Relaxed structures: Rh4Sb4SeS3

Biaxial strain was applied to Rh4Sb4SeS3 in the (0001) plane. Positive strain is tensile. Indices refer to the conventional cell of the ordered crystal (R3). On the cubic axes of the simpler crystal in which S and Se aren't told apart, (0001) is of the type {111}. The atoms and the rest of the lattice relaxed, so that the only stress is the imposed one.

Rh4Sb4SeS3 (R3), -1.5% biaxial strain in the (0001) plane, relaxed in HSE06 (VASP):
{"group": "R3", "cell": {"a": 8.467, "c": 10.558}, "sites": [["Rh", "3a", 0, 0, 0.2615], ["Rh", "9b", 0.1564, 0.3375, 0.5801], ["S", "9b", 0.0881, 0.4126, 0.0446], ["Sb", "3a", 0, 0, 0.6257], ["Sb", "9b", 0.0057, 0.7522, 0.1231], ["Se", "3a", 0, 0, 0.8692]]}

Rh4Sb4SeS3 (R3), -1.5% biaxial strain in the (0001) plane, relaxed in PBEsol (VASP):
{"group": "R3", "cell": {"a": 8.454, "c": 10.528}, "sites": [["Rh", "3a", 0, 0, 0.2639], ["Rh", "9b", 0.154, 0.3381, 0.5795], ["S", "9b", 0.0876, 0.4136, 0.0442], ["Sb", "3a", 0, 0, 0.6237], ["Sb", "9b", 0.0029, 0.7507, 0.1238], ["Se", "3a", 0, 0, 0.8703]]}

Rh4Sb4SeS3 (R3), -1.5% biaxial strain in the (0001) plane, relaxed in r2SCAN (VASP):
{"group": "R3", "cell": {"a": 8.533, "c": 10.642}, "sites": [["Rh", "3a", 0, 0, 0.2604], ["Rh", "9b", 0.1573, 0.337, 0.5805], ["S", "9b", 0.088, 0.4127, 0.0445], ["Sb", "3a", 0, 0, 0.6256], ["Sb", "9b", 0.0057, 0.7522, 0.1231], ["Se", "3a", 0, 0, 0.8694]]}

Rh4Sb4SeS3 (R3), +1.5% biaxial strain in the (0001) plane, relaxed in HSE06 (VASP):
{"group": "R3", "cell": {"a": 8.724, "c": 10.321}, "sites": [["Rh", "3a", 0, 0, 0.739], ["Rh", "9b", 0.0025, 0.4904, 0.7534], ["S", "9b", 0.0117, 0.2564, 0.6234], ["Sb", "3a", 0, 0, 0.3771], ["Sb", "9b", 0.0869, 0.6755, 0.5419], ["Se", "3a", 0, 0, 0.1279]]}

Rh4Sb4SeS3 (R3), +1.5% biaxial strain in the (0001) plane, relaxed in PBEsol (VASP):
{"group": "R3", "cell": {"a": 8.712, "c": 10.265}, "sites": [["Rh", "3a", 0, 0, 0.7365], ["Rh", "9b", 0.0035, 0.4881, 0.754], ["S", "9b", 0.01, 0.2556, 0.6241], ["Sb", "3a", 0, 0, 0.3799], ["Sb", "9b", 0.0853, 0.6727, 0.5409], ["Se", "3a", 0, 0, 0.1267]]}

Rh4Sb4SeS3 (R3), +1.5% biaxial strain in the (0001) plane, relaxed in r2SCAN (VASP):
{"group": "R3", "cell": {"a": 8.793, "c": 10.4}, "sites": [["Rh", "3a", 0, 0, 0.7403], ["Rh", "9b", 0.0018, 0.4913, 0.753], ["S", "9b", 0.0112, 0.2564, 0.6234], ["Sb", "3a", 0, 0, 0.377], ["Sb", "9b", 0.0869, 0.6754, 0.5419], ["Se", "3a", 0, 0, 0.1278]]}

Rh4Sb4SeS3 (R3), +3% biaxial strain in the (0001) plane, relaxed in HSE06 (VASP):
{"group": "R3", "cell": {"a": 8.853, "c": 10.206}, "sites": [["Rh", "3a", 0, 0, 0.7394], ["Rh", "9b", 0.0015, 0.4906, 0.7534], ["S", "9b", 0.0131, 0.2575, 0.624], ["Sb", "3a", 0, 0, 0.3783], ["Sb", "9b", 0.0875, 0.677, 0.5411], ["Se", "3a", 0, 0, 0.1265]]}

Rh4Sb4SeS3 (R3), +3% biaxial strain in the (0001) plane, relaxed in PBEsol (VASP):
{"group": "R3", "cell": {"a": 8.841, "c": 10.135}, "sites": [["Rh", "3a", 0, 0, 0.7367], ["Rh", "9b", 0.0027, 0.4883, 0.7541], ["S", "9b", 0.0113, 0.2569, 0.6249], ["Sb", "3a", 0, 0, 0.3817], ["Sb", "9b", 0.0858, 0.6741, 0.5398], ["Se", "3a", 0, 0, 0.1252]]}

Rh4Sb4SeS3 (R3), +3% biaxial strain in the (0001) plane, relaxed in r2SCAN (VASP):
{"group": "R3", "cell": {"a": 8.923, "c": 10.283}, "sites": [["Rh", "3a", 0, 0, 0.7407], ["Rh", "9b", 0.0007, 0.4915, 0.7531], ["S", "9b", 0.0125, 0.2575, 0.624], ["Sb", "3a", 0, 0, 0.3782], ["Sb", "9b", 0.0874, 0.6768, 0.5411], ["Se", "3a", 0, 0, 0.1264]]}

Rh4Sb4SeS3 (R3), +3% biaxial strain in the (0001) plane, other dimensions held, relaxed in HSE06 (VASP):
{"group": "R3", "cell": {"a": 8.853, "c": 10.438}, "sites": [["Rh", "3a", 0, 0, 0.7406], ["Rh", "9b", 0.0016, 0.4917, 0.753], ["S", "9b", 0.0124, 0.2569, 0.6231], ["Sb", "3a", 0, 0, 0.3764], ["Sb", "9b", 0.0876, 0.6768, 0.5422], ["Se", "3a", 0, 0, 0.1282]]}

Rh4Sb4SeS3 (R3), +3% biaxial strain in the (0001) plane, other dimensions held, relaxed in PBEsol (VASP):
{"group": "R3", "cell": {"a": 8.841, "c": 10.396}, "sites": [["Rh", "3a", 0, 0, 0.738], ["Rh", "9b", 0.0026, 0.4893, 0.7537], ["S", "9b", 0.0103, 0.2559, 0.6237], ["Sb", "3a", 0, 0, 0.3792], ["Sb", "9b", 0.0859, 0.6737, 0.5412], ["Se", "3a", 0, 0, 0.1269]]}

Rh4Sb4SeS3 (R3), +3% biaxial strain in the (0001) plane, other dimensions held, relaxed in r2SCAN (VASP):
{"group": "R3", "cell": {"a": 8.923, "c": 10.519}, "sites": [["Rh", "3a", 0, 0, 0.7419], ["Rh", "9b", 0.0008, 0.4927, 0.7526], ["S", "9b", 0.0119, 0.2568, 0.6231], ["Sb", "3a", 0, 0, 0.3763], ["Sb", "9b", 0.0876, 0.6767, 0.5422], ["Se", "3a", 0, 0, 0.128]]}
